Relaxed structures: Ge5Si3C6

One point defect at a time was put into Ge5Si3C6: Si-on-C antisite (site 4 of 6); Ge interstitial. The perfect cell has 28 atoms. Its lattice was held, and the atoms relaxed.

Ge5Si3C6 (P1), relaxed in r2SCAN:
28
Lattice="-0.9526 3.2391 4.6511 0.9526 3.2391 -4.6511 -10.946 -1.6196 -4.6015" pbc="T T T"
Ge -9.925 1.619 -9.051
Si -9.1 3.239 -6.489
C -9.074 1.619 -5.345
Ge -2.311 3.239 -5.109
Ge -5.987 1.62 -4.737
Ge -10.877 1.619 -4.4
C -7.967 1.619 -4.228
C -2.282 1.62 -3.923
Si -8.069 0 -3.168
Si -8.069 3.239 -3.168
Ge -4.16 1.619 -3.06
Ge -4.16 4.859 -3.06
C -1.05 1.62 -2.893
C -4.545 0 -1.954
C -4.545 3.239 -1.954
Si -10.053 3.239 -1.838
Ge -1.281 3.239 -1.741
Si -6.374 0 -1.615
Si -6.374 3.239 -1.615
C -10.027 1.619 -0.694
Ge -3.263 3.239 -0.458
Ge -6.939 1.62 -0.086
C -8.919 1.619 0.423
C -3.235 1.62 0.728
C -0.451 1.619 1.335
C -0.451 4.859 1.335
C -2.002 1.62 1.758
Ge -2.233 3.239 2.91

Ge5Si3C6 (P1), relaxed in PBEsol:
28
Lattice="-0.9518 3.224 4.6465 0.9518 3.224 -4.6465 -10.9345 -1.612 -4.5965" pbc="T T T"
Ge -9.91 1.612 -9.033
Si -9.107 3.224 -6.483
C -9.065 1.612 -5.339
Ge -2.305 3.224 -5.097
Ge -5.987 1.613 -4.713
Ge -10.862 1.612 -4.387
C -7.972 1.612 -4.236
C -2.262 1.612 -3.91
Si -8.076 0 -3.171
Si -8.076 3.224 -3.171
Ge -4.136 1.612 -3.053
Ge -4.136 4.836 -3.053
C -1.043 1.612 -2.901
C -4.532 0 -1.946
C -4.532 3.224 -1.946
Si -10.058 3.224 -1.836
Ge -1.274 3.224 -1.741
Si -6.365 0 -1.635
Si -6.365 3.224 -1.635
C -10.017 1.612 -0.693
Ge -3.257 3.224 -0.45
Ge -6.938 1.613 -0.067
C -8.924 1.612 0.41
C -3.213 1.612 0.737
C -0.465 1.612 1.337
C -0.465 4.836 1.337
C -1.995 1.612 1.746
Ge -2.226 3.224 2.905

Ge5Si3C6 (P1), relaxed in r2SCAN+D3(BJ)-ATM:
28
Lattice="-0.9494 3.2277 4.639 0.9494 3.2277 -4.639 -10.9235 -1.6139 -4.5923" pbc="T T T"
Ge -9.904 1.614 -9.03
Si -9.083 3.228 -6.475
C -9.057 1.614 -5.335
Ge -2.307 3.228 -5.097
Ge -5.976 1.614 -4.723
Ge -10.854 1.614 -4.391
C -7.951 1.614 -4.219
C -2.279 1.614 -3.913
Si -8.053 0 -3.161
Si -8.053 3.228 -3.161
Ge -4.15 1.614 -3.055
Ge -4.15 4.841 -3.055
C -1.048 1.614 -2.886
C -4.535 0 -1.95
C -4.535 3.228 -1.95
Si -10.032 3.228 -1.836
Ge -1.278 3.228 -1.735
Si -6.361 0 -1.614
Si -6.361 3.228 -1.614
C -10.006 1.614 -0.696
Ge -3.257 3.228 -0.458
Ge -6.925 1.614 -0.084
C -8.9 1.614 0.42
C -3.228 1.614 0.726
C -0.448 1.614 1.331
C -0.448 4.841 1.331
C -1.997 1.614 1.753
Ge -2.228 3.228 2.904

A neutral Si-on-C antisite (site 4 of 6) in Ge5Si3C6 (P1), 28-atom cell, relaxed in r2SCAN:
28
Lattice="-0.9526 3.2391 4.6511 0.9526 3.2391 -4.6511 -10.946 -1.6196 -4.6015" pbc="T T T"
Ge -9.927 1.62 -9.041
Si -9.079 3.24 -6.477
C -9.081 1.617 -5.347
Ge -2.282 3.238 -5.119
Ge -6.032 1.663 -4.723
Ge -10.862 1.62 -4.388
C -8.006 1.631 -4.211
C -2.187 1.614 -3.919
Si -8.058 0 -3.154
Ge -4.09 1.483 -3.205
Si -8.237 3.239 -3.215
C -1.025 1.631 -2.875
C -4.516 0.002 -1.968
Si -4.632 3.24 -1.932
Si -10.101 3.239 -1.838
Ge -1.223 3.24 -1.742
Si -6.337 -0.003 -1.632
Si -6.783 3.236 -1.566
C -10.05 1.622 -0.699
Ge -3.081 3.24 -0.352
Ge -6.989 1.57 -0.068
C -8.972 1.609 0.438
C -3.102 1.625 0.737
C -0.461 4.861 1.346
C -0.398 1.619 1.351
Ge -5.024 1.758 1.449
C -1.929 1.61 1.786
Ge -2.211 3.24 2.919

A neutral Si-on-C antisite (site 4 of 6) in Ge5Si3C6 (P1), 28-atom cell, relaxed in PBEsol:
28
Lattice="-0.9518 3.224 4.6465 0.9518 3.224 -4.6465 -10.9345 -1.612 -4.5965" pbc="T T T"
Ge -9.915 1.612 -9.024
Si -9.08 3.225 -6.47
C -9.072 1.61 -5.344
Ge -2.278 3.224 -5.107
Ge -6.033 1.668 -4.689
Ge -10.846 1.613 -4.372
C -8.014 1.622 -4.22
C -2.165 1.61 -3.911
Si -8.068 0.001 -3.158
Ge -4.061 1.476 -3.207
Si -8.255 3.223 -3.219
C -1.017 1.625 -2.884
C -4.505 0.004 -1.959
Si -4.632 3.226 -1.918
Si -10.108 3.223 -1.833
Si -6.327 -0.002 -1.664
Ge -1.21 3.225 -1.747
Si -6.787 3.215 -1.573
C -10.043 1.614 -0.699
Ge -3.066 3.225 -0.349
Ge -6.991 1.547 -0.029
C -8.983 1.603 0.426
C -3.072 1.616 0.743
C -0.473 4.839 1.346
C -0.404 1.611 1.352
Ge -4.988 1.751 1.445
C -1.912 1.602 1.773
Ge -2.206 3.225 2.91

A neutral Si-on-C antisite (site 4 of 6) in Ge5Si3C6 (P1), 28-atom cell, relaxed in r2SCAN+D3(BJ)-ATM:
28
Lattice="-0.9494 3.2277 4.639 0.9494 3.2277 -4.639 -10.9235 -1.6139 -4.5923" pbc="T T T"
Ge -9.907 1.614 -9.021
Si -9.06 3.229 -6.463
C -9.063 1.612 -5.337
Ge -2.278 3.227 -5.106
Ge -6.02 1.658 -4.708
Ge -10.839 1.614 -4.379
C -7.99 1.625 -4.202
C -2.183 1.609 -3.91
Ge -4.081 1.478 -3.199
Si -8.223 3.227 -3.21
Si -8.042 0 -3.147
C -1.024 1.626 -2.868
C -4.506 0.002 -1.963
Si -4.624 3.229 -1.926
Si -10.08 3.227 -1.836
Ge -1.219 3.229 -1.738
Si -6.324 -0.003 -1.632
Si -6.771 3.224 -1.564
C -10.029 1.617 -0.701
Ge -3.074 3.228 -0.353
Ge -6.974 1.564 -0.065
C -8.953 1.604 0.435
C -3.094 1.619 0.735
C -0.395 1.613 1.347
C -0.46 4.844 1.342
Ge -5.011 1.751 1.443
C -1.924 1.604 1.781
Ge -2.206 3.228 2.911

A neutral Ge interstitial in Ge5Si3C6 (P1), 28-atom cell, relaxed in r2SCAN:
29
Lattice="-0.9526 3.2391 4.6511 0.9526 3.2391 -4.6511 -10.946 -1.6196 -4.6015" pbc="T T T"
Ge -9.88 1.656 -8.975
Si -9.144 3.223 -6.394
Ge -6.643 0.887 -5.375
C -9.289 1.59 -5.307
Ge -2.212 3.354 -5.046
Ge -5.282 2.491 -4.529
Ge -10.963 1.659 -4.327
C -8.209 1.477 -4.244
C -2.016 1.727 -3.865
Si -8.127 3.153 -3.189
Si -8.131 -0.063 -3.065
Ge -3.729 1.762 -2.966
Ge -4.059 4.992 -2.993
C -0.881 1.704 -2.817
Si -6.097 2.817 -2.289
C -4.358 0.174 -1.966
Si -6.201 0.556 -1.874
C -4.386 3.372 -1.878
Si -10.039 3.24 -1.768
Ge -1.259 3.314 -1.687
C -10.009 1.622 -0.623
Ge -3.185 3.341 -0.366
Ge -6.945 1.881 0.086
C -8.941 1.559 0.514
C -3.169 1.72 0.791
C -0.437 1.667 1.4
C -0.353 4.894 1.404
C -1.971 1.691 1.832
Ge -2.148 3.323 2.977

A neutral Ge interstitial in Ge5Si3C6 (P1), 28-atom cell, relaxed in PBEsol:
29
Lattice="-0.9518 3.224 4.6465 0.9518 3.224 -4.6465 -10.9345 -1.612 -4.5965" pbc="T T T"
Ge -9.86 1.646 -8.957
Si -9.149 3.203 -6.386
Ge -6.658 0.937 -5.413
C -9.283 1.58 -5.297
Ge -2.215 3.333 -5.032
Ge -5.264 2.516 -4.515
Ge -10.955 1.65 -4.312
C -8.211 1.464 -4.237
C -2 1.719 -3.853
Si -8.124 3.124 -3.203
Si -8.135 -0.084 -3.065
Ge -4.04 4.958 -2.992
Ge -3.712 1.75 -2.943
C -0.872 1.697 -2.818
Si -6.102 2.818 -2.257
C -4.352 0.162 -1.96
Si -6.194 0.541 -1.912
C -4.379 3.354 -1.864
Si -10.03 3.223 -1.764
Ge -1.258 3.298 -1.688
C -9.989 1.612 -0.626
Ge -3.182 3.325 -0.351
Ge -6.937 1.891 0.082
C -8.929 1.544 0.493
C -3.152 1.708 0.8
C -0.451 1.656 1.404
C -0.355 4.87 1.408
C -1.967 1.681 1.821
Ge -2.143 3.307 2.974

A neutral Ge interstitial in Ge5Si3C6 (P1), 28-atom cell, relaxed in r2SCAN+D3(BJ)-ATM:
29
Lattice="-0.9494 3.2277 4.639 0.9494 3.2277 -4.639 -10.9235 -1.6139 -4.5923" pbc="T T T"
Ge -9.859 1.65 -8.954
Si -9.126 3.211 -6.381
Ge -6.633 0.89 -5.37
C -9.272 1.585 -5.297
Ge -2.208 3.342 -5.033
Ge -5.273 2.484 -4.517
Ge -10.941 1.654 -4.318
C -8.193 1.47 -4.235
C -2.012 1.722 -3.855
Si -8.11 3.14 -3.184
Si -8.114 -0.067 -3.058
Ge -3.722 1.757 -2.958
Ge -4.051 4.974 -2.988
C -0.879 1.699 -2.808
Si -6.087 2.808 -2.277
C -4.349 0.172 -1.961
Si -6.189 0.55 -1.873
C -4.379 3.362 -1.871
Si -10.017 3.229 -1.767
Ge -1.258 3.303 -1.682
C -9.987 1.617 -0.626
Ge -3.179 3.329 -0.364
Ge -6.928 1.875 0.083
C -8.918 1.552 0.508
C -3.163 1.713 0.789
C -0.435 1.66 1.397
C -0.35 4.877 1.4
C -1.967 1.685 1.827
Ge -2.142 3.312 2.97
